Relaxed structures from a DFT study of Y on Si's site in GeSi (F-43m)

They can include metastable forms and reference structures, such as a clean host or a free molecule. Learned potentials proposed many of the starting structures, and made any amorphous part.

A periodic cell (Ge64Si63Y, atomic moments summing to 0.6 μB), relaxed in r2SCAN:
128
Lattice="-11.0936 0 11.0936 0 11.0936 11.0936 -11.0936 11.0936 0" pbc="T T T"
Ge -5.553 5.556 0.002
Ge -5.551 2.778 2.776
Ge -8.322 5.56 2.774
Ge -2.804 5.582 2.784
Ge -11.084 8.358 2.766
Ge -0.191 2.794 2.965
Si -9.685 9.768 4.118
Si -4.17 4.165 4.166
Si -6.939 6.947 4.163
Si -12.573 12.441 4.254
Ge -8.321 2.778 5.541
Ge -11.091 5.565 5.537
Ge -13.868 8.319 5.548
Ge -8.323 8.373 5.514
Ge -8.32 13.86 5.546
Ge -2.809 2.788 5.584
Ge -5.557 5.556 5.551
Ge -0.007 5.577 5.576
Ge -2.778 8.33 5.553
Ge -11.094 11.083 5.561
Si -6.936 4.156 6.935
Si -4.164 6.936 6.939
Si -9.713 6.99 6.885
Si -12.48 9.694 6.945
Si -6.931 9.718 6.932
Si -15.245 12.464 6.925
Si -9.712 12.482 6.938
Si -12.484 15.258 6.945
Ge -8.329 5.61 8.266
Ge -2.776 5.556 8.331
Ge -11.094 8.314 8.332
Ge -5.548 8.331 8.323
Ge 0 8.325 8.325
Ge -13.864 11.092 8.321
Ge -8.322 11.098 8.323
Ge -16.613 13.845 8.293
Ge -11.095 13.872 8.327
Ge -5.55 13.87 8.324
Ge -8.322 16.65 8.327
Si -9.748 4.217 9.639
Si -17.964 12.369 9.646
Si -12.481 6.911 9.71
Si -6.933 6.942 9.709
Si -15.243 9.695 9.703
Si -9.708 9.709 9.709
Si -4.155 9.717 9.704
Si -12.481 12.481 9.709
Si -6.937 12.482 9.712
Si -15.254 15.249 9.711
Si -9.71 15.261 9.711
Si -12.481 18.039 9.714
Ge -7.663 3.349 10.438
Ge -11.112 5.534 11.144
Ge -19.417 8.347 11.099
Ge -13.862 8.311 11.096
Ge -8.319 8.327 11.095
Ge -2.737 8.372 11.097
Ge -16.62 11.055 11.129
Ge -11.094 11.096 11.097
Ge -5.547 11.097 11.094
Ge -22.126 11.165 11.123
Ge -13.86 13.873 11.096
Ge -8.322 13.875 11.097
Ge -2.772 13.861 11.093
Ge -16.585 16.702 11.105
Ge -11.091 16.654 11.098
Y -20.544 13.216 12.206
Si -12.527 4.152 12.539
Si -15.271 6.949 12.482
Si -9.71 6.944 12.485
Si -18.047 9.719 12.523
Si -12.482 9.707 12.48
Si -6.931 9.709 12.483
Si -15.244 12.483 12.48
Si -9.707 12.483 12.482
Si -4.164 12.482 12.485
Si -17.957 15.307 12.524
Si -12.476 15.263 12.481
Si -6.936 15.26 12.485
Si -9.705 18.044 12.482
Si -15.203 18.083 12.487
Si -12.438 20.858 12.462
Ge -19.447 11.176 13.802
Ge -8.366 5.535 13.886
Ge -16.645 8.328 13.868
Ge -11.1 8.328 13.875
Ge -5.556 8.312 13.87
Ge -13.868 11.092 13.873
Ge -8.322 11.096 13.868
Ge -2.786 11.085 13.866
Ge -16.628 13.842 13.898
Ge -11.093 13.873 13.867
Ge -13.854 16.662 13.867
Si -15.242 15.267 15.249
Si -12.467 18.05 15.245
Si -12.486 6.941 15.263
Si -15.261 9.71 15.26
Si -9.705 9.708 15.258
Si -18.038 12.446 15.258
Si -12.479 12.483 15.252
Si -6.934 12.48 15.254
Si -20.855 15.243 15.296
Si -9.706 15.261 15.251
Si -18.028 18.004 15.257
Si -15.263 20.788 15.253
Ge -11.098 11.094 16.642
Ge -5.547 11.091 16.636
Ge -13.864 13.875 16.637
Ge -19.415 19.405 16.637
Ge -16.631 11.108 16.652
Ge -16.641 16.628 16.65
Si -12.484 9.71 18.036
Si -15.253 12.493 18.025
Si -9.705 12.483 18.019
Si -18.038 15.251 18.035
Si -12.474 15.265 18.017
Si -20.802 18.04 18.043
Si -15.253 18.024 18.028
Si -18.022 20.79 18.018
Ge -13.879 11.11 19.402
Ge -8.354 11.055 19.396
Ge -11.122 13.842 19.403
Ge -13.873 16.63 19.415
Ge -16.643 19.409 19.416
Si -12.484 12.445 20.811
Si -15.259 15.252 20.811
Si -18.037 18.039 20.811
Si -20.841 20.808 20.819

A periodic cell (Ge27Si26Y, charge -1), relaxed in r2SCAN:
54
Lattice="-8.3202 0 8.3202 0 8.3202 8.3202 -8.3202 8.3202 0" pbc="T T T"
Ge -5.519 2.792 2.786
Ge -8.308 5.532 2.801
Ge -11.071 8.361 2.843
Ge -8.28 11.073 2.88
Si -6.893 6.961 4.121
Si -4.124 4.178 4.181
Si -9.685 9.755 4.23
Ge -8.288 2.778 5.548
Ge -5.553 5.563 5.528
Ge -11.059 5.528 5.563
Ge -8.291 8.294 5.551
Ge -13.784 8.358 5.556
Ge -11.039 11.133 5.594
Si -4.149 6.933 6.929
Si -12.403 9.749 6.944
Si -6.913 9.709 6.931
Si -6.852 4.144 6.954
Si -9.66 6.91 6.959
Si -9.663 12.551 6.965
Ge -0.77 7.529 7.538
Ge -11.072 2.783 8.342
Ge -13.822 5.534 8.322
Ge -8.275 5.503 8.346
Ge -11.069 8.29 8.327
Ge -5.528 8.314 8.325
Ge -13.78 11.05 8.34
Ge -8.3 11.096 8.321
Ge -11.099 13.88 8.382
Y -15.979 9.591 9.011
Si -6.899 6.922 9.721
Si -12.498 6.964 9.732
Si -9.69 9.706 9.704
Si -4.142 9.705 9.725
Si -12.485 12.469 9.709
Si -6.916 12.491 9.709
Si -9.662 4.148 9.778
Si -9.713 15.271 9.789
Ge -14.091 8.373 10.851
Ge -11.094 5.566 11.076
Ge -8.296 8.313 11.091
Ge -11.118 11.055 11.088
Ge -13.836 13.844 11.109
Si -12.625 9.646 12.32
Si -9.689 6.937 12.476
Si -6.9 9.703 12.482
Si -9.712 12.449 12.469
Si -15.229 12.487 12.48
Si -12.445 15.251 12.501
Ge -11.202 8.327 13.741
Ge -13.848 11.061 13.83
Ge -16.564 13.892 13.861
Si -9.824 9.731 15.123
Si -12.47 12.456 15.238
Si -15.156 15.278 15.246

A periodic cell (Ge27Si26Y, charge -1), relaxed in r2SCAN:
54
Lattice="-8.3202 0 8.3202 0 8.3202 8.3202 -8.3202 8.3202 0" pbc="T T T"
Ge -2.741 2.791 0.055
Ge -5.52 2.797 2.812
Ge -8.313 5.534 2.825
Ge -11.062 8.369 2.867
Ge -8.253 11.13 2.934
Si -4.125 4.178 4.213
Si -6.894 6.957 4.154
Si -9.668 9.767 4.251
Ge -2.883 8.334 5.453
Ge -8.296 2.784 5.568
Ge -11.053 5.534 5.586
Ge -5.556 5.56 5.561
Ge -8.286 8.302 5.58
Ge -13.786 8.357 5.573
Ge -11.044 11.126 5.621
Si -6.864 4.146 6.973
Si -9.659 6.919 6.984
Si -4.153 6.935 6.956
Si -12.414 9.74 6.971
Si -6.911 9.717 6.961
Si -9.668 12.55 6.988
Ge -0.779 7.521 7.549
Ge -8.304 11.101 8.348
Ge -13.819 5.539 8.353
Ge -8.273 5.512 8.368
Ge -11.073 8.292 8.355
Ge -5.526 8.322 8.353
Ge -13.849 11.009 8.358
Ge -11.12 13.862 8.402
Y -16.057 9.543 9.129
Si -6.898 6.93 9.747
Si -9.696 9.71 9.73
Si -12.521 12.439 9.714
Si -6.917 12.495 9.735
Si -9.651 4.161 9.811
Si -12.494 6.962 9.766
Si -4.138 9.713 9.752
Si -9.728 15.26 9.807
Ge -14.081 8.366 10.89
Ge -11.091 5.566 11.113
Ge -8.298 8.32 11.115
Ge -11.133 11.057 11.105
Ge -13.824 13.852 11.127
Si -12.626 9.649 12.353
Si -9.688 6.945 12.506
Si -6.903 9.708 12.508
Si -9.72 12.448 12.484
Si -15.205 12.525 12.534
Si -12.44 15.258 12.524
Ge -13.838 11.07 13.867
Ge -16.563 13.909 13.904
Si -9.821 9.739 15.152
Si -12.459 12.467 15.272
Si -15.148 15.292 15.284

A periodic cell (Ge27Si26Y, charge -1), relaxed in r2SCAN:
54
Lattice="-8.3202 0 8.3202 0 8.3202 8.3202 -8.3202 8.3202 0" pbc="T T T"
Ge -0.302 2.852 2.84
Ge -5.531 8.067 2.783
Si -4.166 4.167 4.153
Si -6.959 6.861 4.162
Si -9.789 9.686 4.189
Ge -5.553 5.57 5.529
Ge -8.345 8.287 5.512
Ge -5.586 11.028 5.485
Ge -11.088 11.097 5.551
Si -6.962 4.21 6.838
Si -12.451 9.688 6.849
Si -9.732 6.907 6.907
Si -4.143 6.936 6.933
Si -6.968 9.678 6.912
Si -9.7 12.507 6.939
Ge -5.476 2.857 8.011
Ge -8.337 5.521 8.303
Ge -11.127 8.288 8.292
Ge -5.555 8.309 8.306
Ge -8.332 11.08 8.309
Ge -2.772 11.05 8.285
Ge -5.566 13.83 8.272
Ge -10.986 13.97 8.344
Ge -16.298 8.611 8.664
Si -12.428 12.525 9.574
Si -9.8 4.209 9.678
Si -12.474 6.859 9.678
Si -6.96 6.926 9.68
Si -9.729 9.678 9.673
Si -4.166 9.696 9.701
Si -6.943 12.47 9.699
Si -9.576 15.387 9.685
Y -14.491 10.557 10.462
Ge -5.595 5.491 11.046
Ge -11.108 5.57 11.088
Ge -8.334 8.31 11.085
Ge -11.158 11.028 11.055
Ge -5.553 11.081 11.088
Ge -8.37 13.831 11.076
Ge -11.114 16.594 11.079
Si -9.75 12.417 12.45
Si -12.514 15.194 12.447
Si -9.705 6.936 12.499
Si -12.456 9.518 12.506
Si -6.939 9.696 12.476
Si -15.388 12.521 12.531
Ge -11.12 13.813 13.842
Ge -13.882 16.593 13.849
Ge -8.356 11.051 13.869
Ge -10.997 8.337 13.965
Ge -16.615 13.967 13.973
Si -12.511 12.417 15.212
Si -9.56 9.636 15.401
Si -15.276 15.385 15.385

A periodic cell (Ge27Si26Y, charge +1), relaxed in r2SCAN:
54
Lattice="-8.3202 0 8.3202 0 8.3202 8.3202 -8.3202 8.3202 0" pbc="T T T"
Y -7.913 8.799 2.355
Ge -2.716 0.039 2.711
Ge -5.508 2.777 2.735
Ge -8.235 5.576 2.729
Si -4.144 4.162 4.136
Si -6.749 6.906 4.172
Si -9.755 9.802 4.237
Ge -8.265 2.784 5.49
Ge -11.021 5.56 5.501
Ge -8.231 8.354 5.513
Ge -2.859 2.822 5.648
Ge -5.494 5.465 5.623
Si -9.621 6.941 6.862
Si -4.116 6.941 6.913
Si -6.854 9.745 6.907
Si -9.665 12.473 6.94
Si -6.902 4.047 7.018
Si -12.53 9.628 7.008
Ge -11.042 2.79 8.271
Ge -2.827 5.46 8.288
Ge -13.805 5.594 8.276
Ge -8.273 5.56 8.286
Ge -10.984 8.307 8.273
Ge -5.501 8.325 8.294
Ge -8.258 11.098 8.306
Ge -14.039 10.818 8.534
Si -9.701 15.203 9.574
Si -9.738 4.25 9.655
Si -12.366 6.94 9.66
Si -6.881 6.934 9.68
Si -9.639 9.711 9.684
Si -4.115 9.742 9.651
Si -12.535 12.367 9.719
Si -6.856 12.51 9.653
Ge -13.607 8.439 10.98
Ge -8.351 3.09 11.135
Ge -11.086 5.573 11.096
Ge -8.267 8.309 11.063
Ge -10.999 11.113 11.076
Ge -13.808 13.886 11.075
Si -6.884 9.706 12.436
Si -9.624 12.521 12.44
Si -12.382 15.264 12.423
Si -9.661 6.938 12.451
Si -12.357 9.739 12.485
Si -15.187 12.565 12.524
Ge -11.047 8.306 13.832
Ge -13.794 11.114 13.832
Ge -13.799 16.624 13.787
Ge -8.312 5.561 13.87
Si -9.703 9.739 15.148
Si -15.195 15.245 15.15
Si -12.421 12.517 15.217
Ge -8.213 8.41 16.376

A periodic cell (Ge27Si26Y, atomic moments summing to 0.6 μB), relaxed in r2SCAN:
54
Lattice="-8.3202 0 8.3202 0 8.3202 8.3202 -8.3202 8.3202 0" pbc="T T T"
Ge -8.309 5.541 2.769
Ge -2.838 5.586 2.765
Ge -0.408 3.013 3.195
Si -6.901 6.986 4.079
Si -4.168 4.142 4.155
Si -9.779 9.556 4.232
Ge -5.558 5.597 5.475
Ge -2.773 8.308 5.546
Ge -8.292 8.24 5.565
Ge -11.104 11.048 5.552
Ge -5.531 11.029 5.553
Ge -8.313 13.9 5.615
Si -6.931 4.176 6.839
Si -9.7 6.856 6.939
Si -4.147 6.908 6.923
Si -12.423 9.543 6.877
Si -6.938 9.671 6.941
Si -9.707 12.459 6.942
Ge -5.034 3.12 7.819
Ge -8.299 5.475 8.349
Ge -5.54 8.278 8.315
Ge -2.774 11.03 8.311
Ge -8.316 11.065 8.324
Ge -11.025 13.914 8.335
Ge -5.549 13.86 8.327
Ge -11.071 8.232 8.354
Ge -16.512 8.43 8.445
Y -15.224 10.632 9.64
Si -9.792 4.163 9.721
Si -6.931 6.906 9.71
Si -12.553 6.973 9.742
Si -9.697 9.671 9.702
Si -4.165 9.67 9.715
Si -12.387 12.492 9.716
Si -6.931 12.465 9.706
Si -9.629 15.298 9.681
Ge -13.993 8.445 10.955
Ge -8.326 8.277 11.103
Ge -11.083 11.028 11.113
Ge -5.55 11.064 11.09
Ge -13.896 13.793 11.079
Ge -11.112 16.556 11.068
Si -9.718 6.904 12.495
Si -12.505 9.621 12.454
Si -6.924 9.669 12.475
Si -9.684 12.452 12.465
Si -12.486 15.174 12.477
Si -15.264 12.481 12.574
Ge -8.331 11.028 13.864
Ge -11.093 13.792 13.869
Ge -13.9 16.55 13.851
Si -9.681 9.621 15.281
Si -12.496 12.446 15.274
Si -15.288 15.287 15.328

A periodic cell (Ge64Si63Y, atomic moments summing to 0.6 μB), relaxed in r2SCAN:
128
Lattice="-11.0936 0 11.0936 0 11.0936 11.0936 -11.0936 11.0936 0" pbc="T T T"
Ge -5.553 5.551 -0.001
Ge -8.324 5.556 2.769
Ge -11.089 8.346 2.771
Ge -0.341 2.969 3.119
Si -9.683 9.759 4.114
Si -4.168 4.167 4.16
Si -6.94 6.949 4.157
Si -12.578 12.399 4.259
Ge -11.093 5.554 5.539
Ge -5.554 5.557 5.545
Ge -8.326 8.365 5.511
Ge -8.31 13.844 5.546
Ge -2.808 2.776 5.581
Ge -11.077 11.066 5.566
Si -6.938 4.162 6.931
Si -4.162 6.94 6.935
Si -9.713 6.986 6.886
Si -12.48 9.693 6.945
Si -6.932 9.716 6.929
Si -15.252 12.462 6.93
Si -9.711 12.484 6.939
Si -12.481 15.26 6.942
Ge -8.326 5.612 8.262
Ge -2.774 5.555 8.328
Ge -11.095 8.307 8.331
Ge -5.549 8.326 8.322
Ge -13.862 11.088 8.323
Ge -8.321 11.093 8.32
Ge -16.613 13.853 8.29
Ge -11.094 13.87 8.325
Ge -5.548 13.868 8.322
Ge -8.32 16.645 8.325
Si -9.712 4.208 9.629
Si -17.943 12.376 9.624
Si -12.474 6.903 9.713
Si -6.936 6.942 9.71
Si -15.239 9.692 9.705
Si -9.709 9.709 9.706
Si -4.157 9.716 9.705
Si -12.479 12.482 9.708
Si -6.935 12.483 9.707
Si -15.255 15.255 9.71
Si -9.708 15.262 9.71
Si -12.478 18.041 9.712
Ge -7.813 3.162 10.599
Ge -11.08 5.523 11.127
Ge -5.491 5.609 11.101
Ge -19.415 8.343 11.095
Ge -13.855 8.306 11.095
Ge -8.321 8.327 11.095
Ge -2.74 8.362 11.097
Ge -16.616 11.054 11.12
Ge -11.092 11.092 11.095
Ge -5.547 11.096 11.093
Ge -2.771 13.845 11.086
Ge -13.861 13.87 11.093
Ge -8.32 13.869 11.093
Ge -11.09 16.651 11.097
Ge -22.116 11.157 11.155
Y -20.737 13.274 12.367
Si -12.548 4.188 12.506
Si -9.707 6.942 12.482
Si -15.291 6.973 12.476
Si -18.062 9.741 12.509
Si -12.481 9.709 12.478
Si -6.931 9.71 12.482
Si -15.246 12.483 12.476
Si -9.707 12.486 12.479
Si -4.166 12.484 12.485
Si -17.947 15.301 12.497
Si -12.476 15.262 12.478
Si -6.938 15.261 12.481
Si -9.707 18.046 12.479
Si -15.209 18.078 12.485
Si -12.442 20.845 12.46
Ge -19.486 11.179 13.779
Ge -8.353 5.522 13.859
Ge -13.917 5.603 13.867
Ge -16.666 8.349 13.864
Ge -11.094 8.326 13.868
Ge -13.867 11.091 13.868
Ge -8.323 11.091 13.864
Ge -2.794 11.067 13.852
Ge -16.634 13.837 13.889
Ge -11.094 13.869 13.867
Ge -5.552 13.87 13.867
Ge -13.86 16.648 13.866
Ge -16.65 19.402 13.868
Si -18.045 12.429 15.24
Si -15.249 15.259 15.248
Si -9.706 15.261 15.249
Si -18.034 18.001 15.248
Si -12.472 18.042 15.245
Si -12.481 6.943 15.255
Si -15.26 9.714 15.255
Si -9.705 9.709 15.255
Si -12.479 12.482 15.251
Si -6.936 12.48 15.25
Si -20.824 15.28 15.325
Si -15.266 20.787 15.254
Ge -13.869 8.327 16.641
Ge -16.636 11.105 16.645
Ge -11.094 11.094 16.64
Ge -5.55 11.087 16.635
Ge -13.864 13.868 16.639
Ge -8.32 13.869 16.634
Ge -16.641 16.629 16.641
Ge -19.413 19.402 16.632
Ge -13.868 19.407 16.641
Ge -11.093 5.6 16.691
Si -12.483 9.716 18.031
Si -15.255 12.487 18.025
Si -9.703 12.482 18.019
Si -18.035 15.254 18.027
Si -12.471 15.257 18.024
Si -15.253 18.021 18.027
Si -18.024 20.787 18.015
Si -20.798 18.065 18.062
Ge -11.093 8.347 19.436
Ge -13.877 11.106 19.405
Ge -8.346 11.056 19.392
Ge -11.109 13.837 19.412
Ge -13.868 16.625 19.414
Ge -16.639 19.406 19.413
Si -12.471 12.429 20.814
Si -15.255 15.252 20.81
Si -18.035 18.038 20.807
Si -20.83 20.828 20.83

A periodic cell (Ge27Si26Y, atomic moments summing to 0.6 μB), relaxed in r2SCAN:
54
Lattice="-8.3202 0 8.3202 0 8.3202 8.3202 -8.3202 8.3202 0" pbc="T T T"
Ge -2.865 5.609 2.75
Ge -0.664 3.274 3.42
Si -4.168 4.135 4.136
Si -6.902 6.93 4.094
Si -9.745 9.503 4.171
Ge -5.554 5.545 5.491
Ge -2.787 8.297 5.529
Ge -11.062 11.044 5.492
Ge -5.535 11.012 5.541
Ge -8.284 8.209 5.564
Ge -8.315 13.916 5.606
Si -12.388 9.575 6.824
Si -6.896 4.117 6.868
Si -9.71 6.843 6.929
Si -4.149 6.886 6.908
Si -6.946 9.662 6.932
Si -9.697 12.448 6.917
Ge -5.285 2.792 8.052
Ge -8.282 5.468 8.312
Ge -11.077 8.242 8.325
Ge -5.542 8.263 8.298
Ge -2.785 11.014 8.292
Ge -8.322 11.056 8.315
Ge -5.56 13.846 8.318
Ge -11.054 13.852 8.302
Ge -16.548 8.383 8.448
Si -9.812 4.19 9.674
Si -6.937 6.897 9.695
Si -12.576 6.991 9.71
Si -9.708 9.668 9.694
Si -4.177 9.662 9.702
Si -12.429 12.434 9.659
Si -6.944 12.457 9.701
Si -9.668 15.234 9.656
Y -15.519 10.602 9.879
Ge -14.038 8.422 10.956
Ge -13.876 13.782 11.033
Ge -11.136 16.521 11.035
Ge -8.324 8.278 11.087
Ge -11.106 11.023 11.098
Ge -5.557 11.057 11.081
Ge -8.33 13.838 11.088
Si -12.523 9.602 12.431
Si -9.721 6.91 12.476
Si -6.93 9.666 12.47
Si -9.695 12.419 12.461
Si -12.498 15.157 12.462
Si -15.24 12.496 12.553
Ge -13.885 16.557 13.838
Ge -8.333 11.018 13.872
Ge -11.098 13.781 13.852
Si -9.688 9.598 15.272
Si -12.504 12.444 15.258
Si -15.273 15.294 15.319

A periodic cell (Ge64Si63Y, atomic moments summing to 0.6 μB), relaxed in r2SCAN:
128
Lattice="-11.0936 0 11.0936 0 11.0936 11.0936 -11.0936 11.0936 0" pbc="T T T"
Ge -11.092 8.333 2.773
Ge -0.653 3.326 3.427
Si -6.934 6.945 4.148
Si -9.669 9.726 4.128
Si -4.16 4.159 4.152
Si -12.535 12.348 4.212
Ge -5.544 5.554 5.533
Ge -8.321 8.33 5.527
Ge -11.058 11.041 5.571
Ge -13.884 13.841 5.559
Ge -8.293 13.829 5.556
Si -6.93 4.167 6.918
Si -4.154 6.935 6.927
Si -9.707 6.952 6.908
Si -12.482 9.686 6.945
Si -6.931 9.706 6.925
Si -15.256 12.458 6.932
Si -9.71 12.478 6.942
Si -12.473 15.25 6.928
Ge -5.505 2.786 8.278
Ge -8.313 5.582 8.282
Ge -11.09 8.301 8.33
Ge -5.543 8.321 8.313
Ge -13.864 11.085 8.323
Ge -8.316 11.085 8.318
Ge -11.093 13.866 8.325
Ge -5.548 13.863 8.322
Ge -13.853 16.645 8.313
Ge -8.321 16.648 8.329
Si -17.925 12.419 9.603
Si -9.654 4.152 9.658
Si -12.474 6.901 9.709
Si -6.928 6.938 9.701
Si -15.24 9.69 9.705
Si -9.707 9.705 9.704
Si -4.155 9.707 9.701
Si -12.478 12.477 9.706
Si -6.935 12.477 9.708
Si -15.238 15.261 9.7
Si -9.707 15.258 9.709
Si -12.472 18.036 9.705
Ge -8.087 2.81 10.869
Ge -11.046 5.518 11.086
Ge -5.513 5.577 11.085
Ge -19.419 8.347 11.099
Ge -13.854 8.306 11.09
Ge -8.316 8.32 11.089
Ge -16.622 11.071 11.096
Ge -11.09 11.088 11.092
Ge -5.546 11.084 11.089
Ge -2.782 13.829 11.07
Ge -13.862 13.866 11.09
Ge -8.32 13.864 11.093
Ge -11.091 16.644 11.094
Ge -5.556 16.647 11.093
Ge -13.858 19.415 11.091
Ge -22.13 11.164 11.19
Si -12.561 4.214 12.447
Si -17.977 15.246 12.434
Si -12.46 20.805 12.443
Si -9.704 6.937 12.476
Si -15.309 6.994 12.468
Si -12.48 9.707 12.476
Si -6.932 9.704 12.48
Si -18.084 9.775 12.496
Si -15.248 12.48 12.473
Si -9.707 12.482 12.479
Si -4.17 12.475 12.483
Si -12.477 15.256 12.477
Si -6.938 15.258 12.479
Si -15.234 18.04 12.48
Si -9.709 18.041 12.477
Y -21.067 13.306 12.693
Ge -8.312 5.519 13.82
Ge -2.8 11.037 13.831
Ge -19.523 11.193 13.791
Ge -13.931 5.617 13.855
Ge -11.09 8.324 13.862
Ge -16.686 8.376 13.857
Ge -13.867 11.091 13.865
Ge -8.321 11.088 13.863
Ge -16.643 13.844 13.872
Ge -11.092 13.866 13.866
Ge -5.553 13.866 13.864
Ge -13.863 16.638 13.867
Ge -8.324 16.647 13.861
Ge -16.652 19.393 13.862
Si -12.475 6.942 15.249
Si -18.04 12.426 15.23
Si -6.934 12.477 15.249
Si -15.251 15.244 15.245
Si -9.703 15.256 15.248
Si -18.03 17.996 15.247
Si -12.472 18.029 15.247
Si -15.258 9.713 15.253
Si -9.704 9.706 15.254
Si -12.477 12.478 15.25
Si -20.764 15.3 15.327
Si -15.268 20.777 15.255
Ge -13.863 8.326 16.636
Ge -16.638 11.1 16.641
Ge -11.091 11.091 16.64
Ge -5.551 11.083 16.635
Ge -13.863 13.861 16.64
Ge -8.317 13.865 16.633
Ge -16.635 16.623 16.639
Ge -11.092 16.636 16.636
Ge -19.41 19.399 16.629
Ge -13.867 19.399 16.639
Ge -22.173 16.704 16.698
Si -12.481 9.715 18.03
Si -15.256 12.481 18.024
Si -9.699 12.479 18.021
Si -12.468 15.242 18.027
Si -18.031 15.259 18.033
Si -15.253 18.018 18.028
Si -18.025 20.784 18.013
Si -20.791 18.085 18.077
Ge -13.875 11.102 19.405
Ge -8.325 11.069 19.395
Ge -11.095 13.841 19.421
Ge -13.865 16.62 19.409
Ge -16.639 19.405 19.411
Ge -11.088 8.37 19.455
Si -12.462 12.423 20.811
Si -15.26 15.258 20.806
Si -18.036 18.043 20.808
Si -20.818 20.858 20.85

A periodic cell (Ge27Si26Y, atomic moments summing to 0.6 μB), relaxed in r2SCAN:
54
Lattice="-8.3202 0 8.3202 0 8.3202 8.3202 -8.3202 8.3202 0" pbc="T T T"
Ge -2.819 2.817 0.051
Ge -5.602 5.601 0.068
Ge -2.844 0.017 2.843
Ge -5.589 2.802 2.808
Ge -2.71 5.488 2.802
Ge -8.374 5.605 2.832
Ge -5.646 8.409 3.015
Si -9.616 9.704 4.071
Si -4.181 4.19 4.174
Si -6.983 6.958 4.264
Ge -2.674 2.818 5.448
Ge -0.025 5.487 5.487
Ge -5.611 0.042 5.604
Ge -8.372 2.808 5.606
Ge -11.149 5.577 5.617
Ge -5.565 5.59 5.553
Ge -8.383 8.339 5.619
Ge -2.809 8.341 5.578
Ge -5.588 11.142 5.603
Si -6.976 4.263 6.911
Si -12.4 9.834 6.87
Si -9.766 6.961 7.008
Si -4.192 6.966 6.968
Si -6.968 9.736 6.975
Si -9.715 12.506 6.956
Ge -5.473 3.094 8.261
Ge -2.777 5.585 8.337
Ge -8.362 5.563 8.371
Ge -5.583 8.345 8.362
Ge -11.14 8.359 8.396
Ge -0.254 8.398 8.415
Ge -8.348 11.12 8.365
Y -14.306 8.852 8.737
Si -6.964 6.957 9.746
Si -4.198 9.736 9.749
Si -9.621 4.067 9.765
Si -9.744 9.761 9.769
Si -6.992 12.531 9.77
Si -12.45 12.59 9.761
Si -9.813 15.271 9.764
Si -12.481 6.918 9.894
Ge -16.398 10.83 10.864
Ge -5.588 5.57 11.148
Ge -8.351 8.346 11.132
Ge -11.143 11.13 11.153
Si -15.299 12.391 12.404
Si -9.736 6.96 12.514
Si -6.988 9.76 12.527
Si -9.753 12.528 12.535
Si -12.498 9.749 12.582
Si -12.543 15.281 12.557
Si -9.81 9.748 15.268
Si -12.539 12.528 15.326
Si -15.425 15.227 15.26

A periodic cell (Ge27Si26Y, charge +1), relaxed in HSE06:
54
Lattice="-8.3202 0 8.3202 0 8.3202 8.3202 -8.3202 8.3202 0" pbc="T T T"
Ge -2.839 5.613 2.773
Ge -0.481 2.957 3.258
Si -4.191 4.168 4.127
Si -6.92 6.998 4.075
Si -9.831 9.489 4.287
Ge -5.546 5.619 5.472
Ge -2.775 2.833 5.552
Ge -8.286 8.226 5.611
Ge -5.53 11.02 5.555
Ge -8.317 13.937 5.619
Si -6.902 4.15 6.825
Si -12.354 9.482 6.818
Si -4.147 6.928 6.92
Si -9.684 6.807 6.951
Si -6.936 9.681 6.955
Si -9.671 12.49 6.969
Ge -5.05 2.971 7.824
Ge -2.697 5.622 8.32
Ge -5.543 8.277 8.318
Ge -2.78 11.023 8.305
Ge -8.303 11.074 8.335
Ge -5.544 13.86 8.318
Ge -8.27 5.438 8.365
Ge -11.021 8.221 8.357
Ge -16.489 8.469 8.471
Si -9.804 4.147 9.733
Si -6.932 6.903 9.705
Si -12.557 6.991 9.717
Si -9.681 9.682 9.704
Si -4.179 9.681 9.71
Y -15.246 10.762 9.701
Si -12.373 12.469 9.678
Si -6.931 12.488 9.707
Si -9.624 15.318 9.699
Ge -14.014 8.465 10.936
Ge -13.916 13.754 11.043
Ge -2.84 8.226 11.064
Ge -8.318 8.277 11.096
Ge -11.08 11.022 11.108
Ge -5.559 11.073 11.078
Ge -8.318 13.862 11.094
Si -12.515 9.619 12.44
Si -9.716 6.926 12.491
Si -6.925 9.681 12.459
Si -9.688 12.446 12.465
Si -12.5 15.123 12.458
Si -15.283 12.466 12.584
Ge -13.894 16.545 13.801
Ge -11.093 8.325 13.864
Ge -8.331 11.021 13.857
Ge -11.092 13.778 13.866
Si -9.67 9.619 15.288
Si -12.494 12.444 15.268
Si -15.262 15.316 15.334

A periodic cell (Ge27Si26Y, net moment 1 μB), relaxed in HSE06:
54
Lattice="-8.3202 0 8.3202 0 8.3202 8.3202 -8.3202 8.3202 0" pbc="T T T"
Ge -8.318 5.546 2.773
Ge -2.814 5.543 2.784
Ge -8.531 11.064 2.997
Si -6.937 7.027 4.069
Si -4.188 4.15 4.167
Si -9.813 9.606 4.266
Ge -5.574 5.638 5.455
Ge -5.543 11.036 5.541
Ge -8.321 8.269 5.577
Ge -2.782 8.308 5.553
Ge -11.157 11.069 5.606
Ge -8.333 13.86 5.597
Si -6.967 4.215 6.833
Si -9.699 6.855 6.948
Si -4.164 6.925 6.937
Si -12.492 9.518 6.947
Si -6.946 9.689 6.944
Si -9.723 12.468 6.964
Ge -4.826 3.378 7.604
Ge -5.553 8.299 8.326
Ge -2.764 11.037 8.321
Ge -8.323 11.075 8.331
Ge -5.545 13.848 8.321
Ge -8.322 5.478 8.383
Ge -11.062 8.224 8.375
Ge -16.483 8.424 8.436
Ge -11.009 13.956 8.351
Y -14.979 10.643 9.412
Si -6.939 6.918 9.715
Si -9.701 9.684 9.71
Si -4.17 9.687 9.719
Si -12.39 12.533 9.749
Si -6.937 12.476 9.709
Si -9.623 15.344 9.716
Si -9.754 4.116 9.765
Si -12.529 6.934 9.753
Ge -13.981 8.432 10.928
Ge -8.336 8.281 11.111
Ge -11.092 11.031 11.122
Ge -5.558 11.073 11.094
Ge -13.933 13.799 11.104
Ge -11.128 16.589 11.099
Si -9.723 6.901 12.501
Si -12.519 9.614 12.452
Si -6.933 9.682 12.476
Si -15.311 12.439 12.54
Si -9.697 12.468 12.477
Si -12.495 15.174 12.479
Ge -13.922 16.542 13.841
Ge -8.344 11.027 13.871
Ge -11.105 13.8 13.882
Si -9.681 9.612 15.294
Si -12.494 12.428 15.272
Si -15.3 15.251 15.306
